Relaxed structures: Hf3As4

In Hf3As4, a fraction x of the Hf atoms was replaced by Zr. Every composition used one cell of 14 atoms with 6 of these sites, and the atoms and the lattice relaxed.

Hf3As4 (I-43d), relaxed in mBEEF (VASP):
{"group": "I-43d", "cell": {"a": 8.009}, "sites": [["As", "16c", 0.0787, 0.4213, 0.5787], ["Hf", "12b", 0, 0.25, 0.875]]}

Hf3As4 (I-43d), relaxed in r2SCAN+SOC (our DFT code):
{"group": "I-43d", "cell": {"a": 8.106}, "sites": [["As", "16c", 0.0768, 0.4232, 0.5768], ["Hf", "12b", 0, 0.25, 0.875]]}

Hf5ZrAs8 (I-4), relaxed in PBEsol (our DFT code):
{"group": "I-4", "cell": {"a": 8.04, "c": 8.033}, "sites": [["As", "8g", 0.0788, 0.8287, 0.7972], ["As", "8g", 0.0793, 0.6697, 0.4529], ["Hf", "2d", 0, 0.5, 0.75], ["Hf", "8g", 0.1264, 0.75, 0.1252], ["Zr", "2b", 0, 0, 0.5]]}

Hf5ZrAs8 (I-4), relaxed in r2SCAN+SOC (our DFT code):
{"group": "I-4", "cell": {"a": 8.118, "c": 8.111}, "sites": [["As", "8g", 0.077, 0.8268, 0.799], ["As", "8g", 0.0779, 0.671, 0.451], ["Hf", "2d", 0, 0.5, 0.75], ["Hf", "8g", 0.1268, 0.7499, 0.125], ["Zr", "2b", 0, 0, 0.5]]}

Hf5ZrAs8 (I-4), relaxed in HSE06 (our DFT code):
{"group": "I-4", "cell": {"a": 8.107, "c": 8.097}, "sites": [["As", "8g", 0.0781, 0.8282, 0.7973], ["As", "8g", 0.0788, 0.6706, 0.4524], ["Hf", "2d", 0, 0.5, 0.75], ["Hf", "8g", 0.1262, 0.7499, 0.125], ["Zr", "2b", 0, 0, 0.5]]}

HfZr2As4 (I-42d), relaxed in PBEsol (our DFT code):
{"group": "I-42d", "cell": {"a": 8.055, "c": 8.065}, "sites": [["As", "16e", 0.0791, 0.6719, 0.4566], ["Hf", "4b", 0, 0, 0.5], ["Zr", "8d", 0.1223, 0.75, 0.125]]}

HfZr2As4 (I-42d), relaxed in mBEEF (VASP):
{"group": "I-42d", "cell": {"a": 8.071, "c": 8.073}, "sites": [["As", "16e", 0.0788, 0.6724, 0.4579], ["Hf", "4b", 0, 0, 0.5], ["Zr", "8d", 0.1212, 0.75, 0.125]]}

HfZr2As4 (I-42d), relaxed in r2SCAN+SOC (our DFT code):
{"group": "I-42d", "cell": {"a": 8.141, "c": 8.153}, "sites": [["As", "16e", 0.0775, 0.6735, 0.4555], ["Hf", "4b", 0, 0, 0.5], ["Zr", "8d", 0.1219, 0.75, 0.125]]}

HfZr2As4 (I-42d), relaxed in HSE06 (our DFT code):
{"group": "I-42d", "cell": {"a": 8.112, "c": 8.126}, "sites": [["As", "16e", 0.0788, 0.6719, 0.4556], ["Hf", "4b", 0, 0, 0.5], ["Zr", "8d", 0.1232, 0.75, 0.125]]}

HfZr5As8 (I-4), relaxed in PBEsol (our DFT code):
{"group": "I-4", "cell": {"a": 8.066, "c": 8.068}, "sites": [["As", "8g", 0.0794, 0.8282, 0.2058], ["As", "8g", 0.0797, 0.6701, 0.5442], ["Hf", "2c", 0, 0.5, 0.25], ["Zr", "2b", 0, 0, 0.5], ["Zr", "8g", 0.1239, 0.7501, 0.8748]]}

HfZr5As8 (I-4), relaxed in r2SCAN+SOC (our DFT code):
{"group": "I-4", "cell": {"a": 8.153, "c": 8.16}, "sites": [["As", "8g", 0.0779, 0.8266, 0.2047], ["As", "8g", 0.0785, 0.6712, 0.5454], ["Hf", "2c", 0, 0.5, 0.25], ["Zr", "2b", 0, 0, 0.5], ["Zr", "8g", 0.1236, 0.75, 0.8749]]}

HfZr5As8 (I-4), relaxed in HSE06 (our DFT code):
{"group": "I-4", "cell": {"a": 8.118, "c": 8.127}, "sites": [["As", "8g", 0.079, 0.8284, 0.2055], ["As", "8g", 0.0797, 0.6705, 0.5451], ["Hf", "2c", 0, 0.5, 0.25], ["Zr", "2b", 0, 0, 0.5], ["Zr", "8g", 0.1241, 0.7499, 0.8751]]}

Zr3As4 (I-43d), relaxed in r2SCAN+SOC (our DFT code):
{"group": "I-43d", "cell": {"a": 8.166}, "sites": [["As", "16c", 0.0789, 0.4211, 0.5789], ["Zr", "12b", 0, 0.25, 0.875]]}
